Relaxed structures: CdO

The outermost plane of O on both faces of a (10-10) film of CdO was replaced by S, Se or Te. The film has 16 atoms in its cell. They relaxed, at the in-plane lattice that an earlier step gave it.

A (10-10) film of CdO, about 13 Å thick, relaxed in PBEsol (our DFT code):
16
Lattice="5.656 0 0 0 3.6243 0 0 0 23.4624" pbc="T T F"
O 3.384 0.906 6.476
Cd 5.421 0.906 6.882
Cd 2.805 2.718 7.436
O 0.621 2.718 7.602
O 3.456 2.718 9.586
Cd 5.646 2.718 9.738
Cd 2.849 0.906 10.622
O 0.643 0.906 10.733
O 3.471 0.906 12.73
Cd 0.021 0.906 12.841
Cd 2.819 2.718 13.725
O 0.628 2.718 13.876
O 3.449 2.718 15.86
Cd 5.633 2.718 16.027
Cd 2.593 0.906 16.581
O 0.556 0.906 16.986

A (10-10) film of CdO, about 13 Å thick, relaxed in r2SCAN (VASP):
16
Lattice="5.656 0 0 0 3.6243 0 0 0 23.4624" pbc="T T F"
O 3.382 0.906 6.36
Cd 5.448 0.906 6.71
Cd 2.818 2.718 7.372
O 0.611 2.718 7.521
O 3.44 2.718 9.539
Cd 5.652 2.718 9.668
Cd 2.85 0.906 10.621
O 0.624 0.906 10.716
O 3.452 0.906 12.746
Cd 0.022 0.906 12.842
Cd 2.824 2.718 13.795
O 0.612 2.718 13.924
O 3.439 2.718 15.941
Cd 5.646 2.718 16.09
Cd 2.62 0.906 16.752
O 0.554 0.906 17.102

A (10-10) film of CdO, about 13 Å thick, with S for the outermost O, relaxed in PBEsol (our DFT code):
16
Lattice="5.656 0 0 0 3.6243 0 0 0 23.5088" pbc="T T F"
S 3.312 0.906 5.852
Cd 5.577 0.906 6.722
Cd 2.846 2.718 7.493
O 0.636 2.718 7.637
O 3.422 2.718 9.596
Cd 5.627 2.718 9.733
Cd 2.804 0.906 10.655
O 0.6 0.906 10.758
O 3.428 0.906 12.75
Cd 5.632 0.906 12.854
Cd 2.799 2.718 13.776
O 0.594 2.718 13.913
O 3.464 2.718 15.872
Cd 0.018 2.718 16.016
Cd 2.749 0.906 16.787
S 0.484 0.906 17.657

A (10-10) film of CdO, about 13 Å thick, with S for the outermost O, relaxed in r2SCAN (VASP):
16
Lattice="5.656 0 0 0 3.6243 0 0 0 23.5088" pbc="T T F"
S 3.292 0.906 5.75
Cd 5.612 0.906 6.552
Cd 2.854 2.718 7.427
O 0.617 2.718 7.552
O 3.411 2.718 9.552
Cd 5.639 2.718 9.662
O 0.587 0.906 10.741
Cd 2.814 0.906 10.652
O 3.415 0.906 12.768
Cd 5.642 0.906 12.856
Cd 2.811 2.718 13.847
O 0.583 2.718 13.957
O 3.445 2.718 15.957
Cd 0.026 2.718 16.081
Cd 2.784 0.906 16.957
S 0.464 0.906 17.759

A (10-10) film of CdO, about 13 Å thick, with Se for the outermost O, relaxed in PBEsol (our DFT code):
16
Lattice="5.656 0 0 0 3.6243 0 0 0 23.5088" pbc="T T F"
Se 3.271 0.906 5.664
Cd 5.613 0.906 6.682
Cd 2.844 2.718 7.507
O 0.628 2.718 7.626
O 3.423 2.718 9.583
Cd 5.631 2.718 9.733
Cd 2.809 0.906 10.661
O 0.606 0.906 10.754
O 3.434 0.906 12.754
Cd 5.637 0.906 12.847
Cd 2.803 2.718 13.776
O 0.595 2.718 13.925
O 3.456 2.718 15.883
Cd 0.016 2.718 16.001
Cd 2.785 0.906 16.827
Se 0.443 0.906 17.845

A (10-10) film of CdO, about 13 Å thick, with Se for the outermost O, relaxed in r2SCAN (VASP):
16
Lattice="5.656 0 0 0 3.6243 0 0 0 23.5088" pbc="T T F"
Se 3.25 0.906 5.565
Cd 5.653 0.906 6.511
Cd 2.85 2.718 7.438
O 0.607 2.718 7.542
O 3.412 2.718 9.538
Cd 5.642 2.718 9.662
O 0.592 0.906 10.739
Cd 2.818 0.906 10.657
O 3.42 0.906 12.77
Cd 5.646 0.906 12.852
Cd 2.814 2.718 13.846
O 0.584 2.718 13.97
O 3.435 2.718 15.967
Cd 0.022 2.718 16.071
Cd 2.825 0.906 16.998
Se 0.422 0.906 17.944

A (10-10) film of CdO, about 13 Å thick, with Te for the outermost O, relaxed in PBEsol (our DFT code):
16
Lattice="5.656 0 0 0 3.6243 0 0 0 23.5088" pbc="T T F"
Te 3.209 0.906 5.4
Cd 0.046 0.906 6.582
Cd 2.832 2.718 7.529
O 0.61 2.718 7.608
O 3.421 2.718 9.575
Cd 5.633 2.718 9.722
O 0.607 0.906 10.748
Cd 2.81 0.906 10.672
O 3.435 0.906 12.761
Cd 5.638 0.906 12.837
Cd 2.805 2.718 13.787
O 0.593 2.718 13.934
O 3.438 2.718 15.901
Cd 0.004 2.718 15.98
Cd 2.874 0.906 16.927
Te 0.382 0.906 18.109

A (10-10) film of CdO, about 13 Å thick, with Te for the outermost O, relaxed in r2SCAN (VASP):
16
Lattice="5.656 0 0 0 3.6243 0 0 0 23.5088" pbc="T T F"
Te 3.19 0.906 5.286
Cd 0.084 0.906 6.423
O 0.589 2.718 7.525
Cd 2.835 2.718 7.456
O 3.41 2.718 9.523
Cd 5.645 2.718 9.656
O 0.596 0.906 10.734
Cd 2.82 0.906 10.665
O 3.424 0.906 12.775
Cd 5.648 0.906 12.844
Cd 2.817 2.718 13.852
O 0.582 2.718 13.986
O 3.417 2.718 15.984
Cd 0.007 2.718 16.052
Cd 2.912 0.906 17.086
Te 0.362 0.906 18.223
